Relaxed structures: MgLaY

Shear strain was applied to MgLaY between [110] and [001]. The strain is the decrease of the right angle between them, in hundredths of a radian. Indices refer to the conventional cell of the ordered crystal (I4mm). On the tetragonal axes of the simpler crystal in which La and Y aren't told apart, [001] is of the type <001> and [110] is of the type <100>. Only the atoms relaxed in the strained cells.

MgLaY (I4mm), relaxed in HSE12:
{"group": "I4mm", "cell": {"a": 5.417, "c": 26.127}, "sites": [["La", "2a", 0, 0, 0.0011], ["La", "2a", 0, 0, 0.348], ["La", "4b", 0, 0.5, 0.2482], ["Mg", "4b", 0, 0.5, 0.0772], ["Mg", "4b", 0, 0.5, 0.4255], ["Y", "2a", 0, 0, 0.1505], ["Y", "2a", 0, 0, 0.5021], ["Y", "2a", 0, 0, 0.6471], ["Y", "2a", 0, 0, 0.8494]]}

MgLaY (I4mm), +1.12% shear strain between [110] and [001], relaxed in r2SCAN:
{"group": "Cm", "cell": {"a": 7.631, "b": 7.631, "c": 13.454, "beta": 105.83}, "sites": [["La", "2a", 0.0012, 0, 0.0026], ["La", "2a", 0.3462, 0, 0.6901], ["La", "4b", 0.4981, 0.2499, 0.4968], ["Mg", "4b", 0.1747, 0.2499, 0.8481], ["Mg", "4b", 0.3282, 0.2499, 0.1573], ["Y", "2a", 0.0024, 0.5, 0.0043], ["Y", "2a", 0.1481, 0.5, 0.2983], ["Y", "2a", 0.1515, 0, 0.3048], ["Y", "2a", 0.3486, 0.5, 0.6955]]}

MgLaY (I4mm), +1.12% shear strain between [110] and [001], relaxed in PBEsol:
{"group": "Cm", "cell": {"a": 7.463, "b": 7.463, "c": 13.232, "beta": 105.74}, "sites": [["La", "2a", 0.0013, 0, 0.0025], ["La", "2a", 0.3438, 0, 0.6862], ["La", "4b", 0.498, 0.25, 0.4968], ["Mg", "4b", 0.1737, 0.2501, 0.8465], ["Mg", "4b", 0.3292, 0.2499, 0.1589], ["Y", "2a", 0.0028, 0.5, 0.0051], ["Y", "2a", 0.1514, 0.5, 0.3041], ["Y", "2a", 0.1536, 0, 0.3084], ["Y", "2a", 0.3452, 0.5, 0.6894]]}

MgLaY (I4mm), +1.12% shear strain between [110] and [001], relaxed in HSE06:
{"group": "Cm", "cell": {"a": 7.65, "b": 7.65, "c": 13.532, "beta": 105.78}, "sites": [["La", "2a", 0.0011, 0, 0.0023], ["La", "2a", 0.3485, 0, 0.6947], ["La", "4b", 0.498, 0.2498, 0.4965], ["Mg", "4b", 0.1758, 0.25, 0.8503], ["Mg", "4b", 0.327, 0.2499, 0.1549], ["Y", "2a", 0.0024, 0.5, 0.0043], ["Y", "2a", 0.1468, 0.5, 0.2955], ["Y", "2a", 0.1501, 0, 0.3019], ["Y", "2a", 0.3497, 0.5, 0.6977]]}

MgLaY (I4mm), +1.12% shear strain between [110] and [001], relaxed in HSE12:
{"group": "Cm", "cell": {"a": 7.662, "b": 7.662, "c": 13.568, "beta": 105.76}, "sites": [["La", "2a", 0.001, 0, 0.0022], ["La", "2a", 0.3492, 0, 0.696], ["La", "4b", 0.498, 0.2496, 0.4964], ["Mg", "4b", 0.1761, 0.2501, 0.8509], ["Mg", "4b", 0.3267, 0.2498, 0.1544], ["Y", "2a", 0.0023, 0.5, 0.0042], ["Y", "2a", 0.1461, 0.5, 0.2943], ["Y", "2a", 0.1496, 0, 0.301], ["Y", "2a", 0.3503, 0.5, 0.6989]]}

MgLaY (I4mm), +2.25% shear strain between [110] and [001], relaxed in r2SCAN:
{"group": "Cm", "cell": {"a": 7.631, "b": 7.631, "c": 13.413, "beta": 105.23}, "sites": [["La", "2a", 0.1526, 0.5, 0.3099], ["La", "2a", 0.4988, 0.5, 0.9974], ["La", "4b", 0.0023, 0.2502, 0.5032], ["Mg", "4b", 0.1722, 0.2503, 0.8427], ["Mg", "4b", 0.3247, 0.2501, 0.1519], ["Y", "2a", 0.1504, 0, 0.3044], ["Y", "2a", 0.3495, 0.5, 0.6952], ["Y", "2a", 0.353, 0, 0.7018], ["Y", "2a", 0.4973, 0, 0.9957]]}

MgLaY (I4mm), +2.25% shear strain between [110] and [001], relaxed in PBEsol:
{"group": "Cm", "cell": {"a": 7.463, "b": 7.463, "c": 13.192, "beta": 105.14}, "sites": [["La", "2a", 0.1555, 0.5, 0.3137], ["La", "2a", 0.4986, 0.5, 0.9975], ["La", "4b", 0.0023, 0.25, 0.5032], ["Mg", "4b", 0.171, 0.2502, 0.8411], ["Mg", "4b", 0.3259, 0.2498, 0.1535], ["Y", "2a", 0.1542, 0, 0.3105], ["Y", "2a", 0.347, 0.5, 0.6916], ["Y", "2a", 0.3493, 0, 0.696], ["Y", "2a", 0.497, 0, 0.9949]]}

MgLaY (I4mm), +2.25% shear strain between [110] and [001], relaxed in HSE06:
{"group": "Cm", "cell": {"a": 7.65, "b": 7.65, "c": 13.491, "beta": 105.18}, "sites": [["La", "2a", 0.1504, 0.5, 0.3053], ["La", "2a", 0.499, 0.5, 0.9977], ["La", "4b", 0.0022, 0.2505, 0.5035], ["Mg", "4b", 0.1735, 0.2503, 0.8451], ["Mg", "4b", 0.3236, 0.2499, 0.1496], ["Y", "2a", 0.1495, 0, 0.3022], ["Y", "2a", 0.3508, 0.5, 0.6981], ["Y", "2a", 0.3543, 0, 0.7045], ["Y", "2a", 0.4974, 0, 0.9957]]}

MgLaY (I4mm), +2.25% shear strain between [110] and [001], relaxed in HSE12:
{"group": "Cm", "cell": {"a": 7.662, "b": 7.662, "c": 13.527, "beta": 105.16}, "sites": [["La", "2a", 0.1495, 0.5, 0.304], ["La", "2a", 0.4991, 0.5, 0.9978], ["La", "4b", 0.0022, 0.2508, 0.5036], ["Mg", "4b", 0.1739, 0.2503, 0.8456], ["Mg", "4b", 0.3232, 0.2499, 0.1491], ["Y", "2a", 0.1488, 0, 0.3011], ["Y", "2a", 0.3514, 0.5, 0.699], ["Y", "2a", 0.3551, 0, 0.7058], ["Y", "2a", 0.4975, 0, 0.9958]]}

MgLaY (I4mm), +3.38% shear strain between [110] and [001], relaxed in r2SCAN:
{"group": "Cm", "cell": {"a": 7.632, "b": 7.631, "c": 13.373, "beta": 104.63}, "sites": [["La", "2a", 0.1514, 0.5, 0.3099], ["La", "2a", 0.4988, 0.5, 0.9974], ["La", "4b", 0.0026, 0.2503, 0.5032], ["Mg", "4b", 0.1727, 0.2504, 0.8427], ["Mg", "4b", 0.324, 0.2502, 0.1518], ["Y", "2a", 0.1495, 0, 0.3044], ["Y", "2a", 0.3505, 0.5, 0.6953], ["Y", "2a", 0.3541, 0, 0.7018], ["Y", "2a", 0.4971, 0, 0.9958]]}

MgLaY (I4mm), +3.38% shear strain between [110] and [001], relaxed in PBEsol:
{"group": "Cm", "cell": {"a": 7.464, "b": 7.463, "c": 13.152, "beta": 104.54}, "sites": [["La", "2a", 0.1548, 0.5, 0.3137], ["La", "2a", 0.4985, 0.5, 0.9975], ["La", "4b", 0.0026, 0.25, 0.5032], ["Mg", "4b", 0.1713, 0.2503, 0.8411], ["Mg", "4b", 0.3255, 0.2496, 0.1535], ["Y", "2a", 0.1536, 0, 0.3105], ["Y", "2a", 0.3476, 0.5, 0.6916], ["Y", "2a", 0.35, 0, 0.696], ["Y", "2a", 0.4967, 0, 0.9949]]}

MgLaY (I4mm), +3.38% shear strain between [110] and [001], relaxed in r2SCAN+SOC:
{"group": "Cm", "cell": {"a": 7.633, "b": 7.632, "c": 13.37, "beta": 104.64}, "sites": [["La", "2a", 0.1513, 0.5, 0.3097], ["La", "2a", 0.4988, 0.5, 0.9974], ["La", "4b", 0.0026, 0.2503, 0.5032], ["Mg", "4b", 0.1727, 0.2504, 0.8427], ["Mg", "4b", 0.324, 0.2502, 0.1518], ["Y", "2a", 0.1495, 0, 0.3044], ["Y", "2a", 0.3504, 0.5, 0.6953], ["Y", "2a", 0.3541, 0, 0.7019], ["Y", "2a", 0.4971, 0, 0.9958]]}

MgLaY (I4mm), +3.38% shear strain between [110] and [001], relaxed in HSE06:
{"group": "Cm", "cell": {"a": 7.651, "b": 7.65, "c": 13.451, "beta": 104.58}, "sites": [["La", "2a", 0.1492, 0.5, 0.3053], ["La", "2a", 0.499, 0.5, 0.9977], ["La", "4b", 0.0025, 0.2507, 0.5035], ["Mg", "4b", 0.174, 0.2504, 0.8451], ["Mg", "4b", 0.3229, 0.2499, 0.1496], ["Y", "2a", 0.1486, 0, 0.3022], ["Y", "2a", 0.3518, 0.5, 0.6981], ["Y", "2a", 0.3554, 0, 0.7046], ["Y", "2a", 0.4972, 0, 0.9957]]}

MgLaY (I4mm), +3.38% shear strain between [110] and [001], relaxed in HSE12:
{"group": "Cm", "cell": {"a": 7.663, "b": 7.662, "c": 13.487, "beta": 104.56}, "sites": [["La", "2a", 0.1481, 0.5, 0.3039], ["La", "2a", 0.4992, 0.5, 0.9978], ["La", "4b", 0.0025, 0.2512, 0.5036], ["Mg", "4b", 0.1744, 0.2505, 0.8456], ["Mg", "4b", 0.3225, 0.2498, 0.149], ["Y", "2a", 0.1479, 0, 0.301], ["Y", "2a", 0.3524, 0.5, 0.6991], ["Y", "2a", 0.3563, 0, 0.7059], ["Y", "2a", 0.4973, 0, 0.9959]]}
